Relaxed structures: Ba2ZrO4

Shear strain was applied to Ba2ZrO4 between [110] and [001]. The strain is the decrease of the right angle between them, in hundredths of a radian. Only the atoms relaxed in the strained cells.

Ba2ZrO4 (I4/mmm), +2.25% shear strain between [110] and [001], relaxed in HSE06 (VASP) (doubtful: two programs disagree under PBEsol):
{"group": "C2/m", "cell": {"a": 5.922, "b": 5.921, "c": 7.272, "beta": 112.73}, "sites": [["Ba", "4i", 0.146, 0.5, 0.2949], ["O", "4e", 0.25, 0.25, 0], ["O", "4i", 0.1508, 0, 0.3143], ["Zr", "2a", 0, 0, 0]]}

Ba2ZrO4 (I4/mmm), +2.25% shear strain between [110] and [001], relaxed in PBEsol (VASP) (doubtful: two programs disagree under PBEsol):
{"group": "C2/m", "cell": {"a": 5.902, "b": 5.902, "c": 7.226, "beta": 112.81}, "sites": [["Ba", "4i", 0.1455, 0.5, 0.2943], ["O", "4e", 0.25, 0.25, 0], ["O", "4i", 0.152, 0, 0.3169], ["Zr", "2a", 0, 0, 0]]}

Ba2ZrO4 (I4/mmm), +2.25% shear strain between [110] and [001], relaxed in r2SCAN (VASP) (doubtful: two programs disagree under PBEsol):
{"group": "C2/m", "cell": {"a": 5.935, "b": 5.935, "c": 7.3, "beta": 112.69}, "sites": [["Ba", "4i", 0.1457, 0.5, 0.295], ["O", "4e", 0.25, 0.25, 0], ["O", "4i", 0.151, 0, 0.3147], ["Zr", "2a", 0, 0, 0]]}

Ba2ZrO4 (I4/mmm), +2.25% shear strain between [110] and [001], relaxed in WC (SIESTA):
{"group": "C2/m", "cell": {"a": 5.908, "b": 5.908, "c": 7.264, "beta": 112.7}, "sites": [["Ba", "4i", 0.1449, 0.5, 0.294], ["O", "4e", 0.25, 0.25, 0], ["O", "4i", 0.1517, 0, 0.3156], ["Zr", "2a", 0, 0, 0]]}

Ba2ZrO4 (I4/mmm), +4.5% shear strain between [110] and [001], relaxed in HSE06 (VASP) (doubtful: two programs disagree under PBEsol):
{"group": "C2/m", "cell": {"a": 5.923, "b": 5.921, "c": 7.212, "beta": 111.64}, "sites": [["Ba", "4i", 0.1448, 0.5, 0.2952], ["O", "4e", 0.25, 0.25, 0], ["O", "4i", 0.1444, 0, 0.3144], ["Zr", "2a", 0, 0, 0]]}

Ba2ZrO4 (I4/mmm), +4.5% shear strain between [110] and [001], relaxed in PBEsol (VASP) (doubtful: two programs disagree under PBEsol):
{"group": "C2/m", "cell": {"a": 5.903, "b": 5.902, "c": 7.166, "beta": 111.72}, "sites": [["Ba", "4i", 0.144, 0.5, 0.2947], ["O", "4e", 0.25, 0.25, 0], ["O", "4i", 0.1457, 0, 0.317], ["Zr", "2a", 0, 0, 0]]}

Ba2ZrO4 (I4/mmm), +4.5% shear strain between [110] and [001], relaxed in r2SCAN (VASP) (doubtful: two programs disagree under PBEsol):
{"group": "C2/m", "cell": {"a": 5.936, "b": 5.935, "c": 7.24, "beta": 111.6}, "sites": [["Ba", "4i", 0.144, 0.5, 0.2953], ["O", "4e", 0.25, 0.25, 0], ["O", "4i", 0.1448, 0, 0.3148], ["Zr", "2a", 0, 0, 0]]}

Ba2ZrO4 (I4/mmm), +4.5% shear strain between [110] and [001], relaxed in WC (SIESTA):
{"group": "C2/m", "cell": {"a": 5.909, "b": 5.908, "c": 7.204, "beta": 111.61}, "sites": [["Ba", "4i", 0.1431, 0.5, 0.2943], ["O", "4e", 0.25, 0.25, 0], ["O", "4i", 0.1458, 0, 0.3157], ["Zr", "2a", 0, 0, 0]]}

Ba2ZrO4 (I4/mmm), +6.75% shear strain between [110] and [001], relaxed in HSE06 (VASP) (doubtful: two programs disagree under PBEsol):
{"group": "C2/m", "cell": {"a": 5.925, "b": 5.921, "c": 7.152, "beta": 110.54}, "sites": [["Ba", "4i", 0.1437, 0.5, 0.2957], ["O", "4e", 0.25, 0.25, 0], ["O", "4i", 0.1384, 0, 0.3145], ["Zr", "2a", 0, 0, 0]]}

Ba2ZrO4 (I4/mmm), +6.75% shear strain between [110] and [001], relaxed in PBEsol (VASP) (doubtful: two programs disagree under PBEsol):
{"group": "C2/m", "cell": {"a": 5.905, "b": 5.902, "c": 7.106, "beta": 110.62}, "sites": [["Ba", "4i", 0.1433, 0.5, 0.2952], ["O", "4e", 0.25, 0.25, 0], ["O", "4i", 0.1392, 0, 0.3171], ["Zr", "2a", 0, 0, 0]]}

Ba2ZrO4 (I4/mmm), +6.75% shear strain between [110] and [001], relaxed in r2SCAN (VASP) (doubtful: two programs disagree under PBEsol):
{"group": "C2/m", "cell": {"a": 5.938, "b": 5.935, "c": 7.18, "beta": 110.5}, "sites": [["Ba", "4i", 0.1426, 0.5, 0.2958], ["O", "4e", 0.25, 0.25, 0], ["O", "4i", 0.1387, 0, 0.3149], ["Zr", "2a", 0, 0, 0]]}

Ba2ZrO4 (I4/mmm), +6.75% shear strain between [110] and [001], relaxed in WC (SIESTA):
{"group": "C2/m", "cell": {"a": 5.911, "b": 5.908, "c": 7.144, "beta": 110.51}, "sites": [["Ba", "4i", 0.1414, 0.5, 0.2947], ["O", "4e", 0.25, 0.25, 0], ["O", "4i", 0.14, 0, 0.3158], ["Zr", "2a", 0, 0, 0]]}
